Relaxed structures: Mg2SnSiN4

Biaxial strain was applied to Mg2SnSiN4 in the (001) plane. Positive strain is tensile. The atoms and the rest of the lattice relaxed, so that the only stress is the imposed one.

Mg2SnSiN4 (I-4), +1% biaxial strain in the (001) plane, relaxed in PBEsol (VASP):
{"group": "I-4", "cell": {"a": 4.758, "c": 8.671}, "sites": [["Mg", "2a", 0, 0, 0], ["Mg", "2c", 0, 0.5, 0.25], ["N", "8g", 0.2177, 0.7796, 0.6125], ["Si", "2b", 0, 0, 0.5], ["Sn", "2d", 0, 0.5, 0.75]]}

Mg2SnSiN4 (I-4), +2% biaxial strain in the (001) plane, relaxed in PBEsol (VASP):
{"group": "I-4", "cell": {"a": 4.805, "c": 8.54}, "sites": [["Mg", "2a", 0, 0, 0], ["Mg", "2c", 0, 0.5, 0.25], ["N", "8g", 0.217, 0.7797, 0.6124], ["Si", "2b", 0, 0, 0.5], ["Sn", "2d", 0, 0.5, 0.75]]}

Mg2SnSiN4 (I-4), +3% biaxial strain in the (001) plane, relaxed in PBEsol (VASP):
{"group": "I-4", "cell": {"a": 4.852, "c": 8.402}, "sites": [["Mg", "2a", 0, 0, 0], ["Mg", "2c", 0, 0.5, 0.25], ["N", "8g", 0.2163, 0.7797, 0.6123], ["Si", "2b", 0, 0, 0.5], ["Sn", "2d", 0, 0.5, 0.75]]}

Mg2SnSiN4 (I-4), +3% biaxial strain in the (001) plane, other dimensions held, relaxed in PBEsol (VASP):
{"group": "I-4", "cell": {"a": 4.852, "c": 8.798}, "sites": [["Mg", "2a", 0, 0, 0], ["Mg", "2c", 0, 0.5, 0.25], ["N", "8g", 0.2139, 0.7799, 0.6126], ["Si", "2b", 0, 0, 0.5], ["Sn", "2d", 0, 0.5, 0.75]]}
